Relaxed structures: BaRhAgAs2

Biaxial strain was applied to BaRhAgAs2 in the (001) plane. Positive strain is tensile. The atoms and the rest of the lattice relaxed, so that the only stress is the imposed one.

BaRhAgAs2 (I-4m2), -3% biaxial strain in the (001) plane, relaxed in PBE (GPAW):
{"group": "I-4m2", "cell": {"a": 4.297, "c": 12.318}, "sites": [["Ag", "2c", 0, 0.5, 0.25], ["As", "4e", 0, 0, 0.3635], ["Ba", "2a", 0, 0, 0], ["Rh", "2d", 0, 0.5, 0.75]]}

BaRhAgAs2 (I-4m2), -1.5% biaxial strain in the (001) plane, relaxed in PBE (GPAW) (doubtful):
{"group": "I-4m2", "cell": {"a": 4.363, "c": 12.024}, "sites": [["Ag", "2c", 0, 0.5, 0.25], ["As", "4e", 0, 0, 0.3631], ["Ba", "2a", 0, 0, 0], ["Rh", "2d", 0, 0.5, 0.75]]}

BaRhAgAs2 (I-4m2), +1.5% biaxial strain in the (001) plane, relaxed in PBE (GPAW):
{"group": "I-4m2", "cell": {"a": 4.496, "c": 11.32}, "sites": [["Ag", "2c", 0, 0.5, 0.25], ["As", "4e", 0, 0, 0.365], ["Ba", "2a", 0, 0, 0], ["Rh", "2d", 0, 0.5, 0.75]]}

BaRhAgAs2 (I-4m2), +3% biaxial strain in the (001) plane, relaxed in PBE (GPAW) (doubtful):
{"group": "I-4m2", "cell": {"a": 4.562, "c": 11.062}, "sites": [["Ag", "2c", 0, 0.5, 0.25], ["As", "4e", 0, 0, 0.3653], ["Ba", "2a", 0, 0, 0], ["Rh", "2d", 0, 0.5, 0.75]]}

BaRhAgAs2 (I-4m2), +3% biaxial strain in the (001) plane, other dimensions held, relaxed in PBE (GPAW) (doubtful):
{"group": "I-4m2", "cell": {"a": 4.562, "c": 11.699}, "sites": [["Ag", "2c", 0, 0.5, 0.25], ["As", "4e", 0, 0, 0.3575], ["Ba", "2a", 0, 0, 0], ["Rh", "2d", 0, 0.5, 0.75]]}
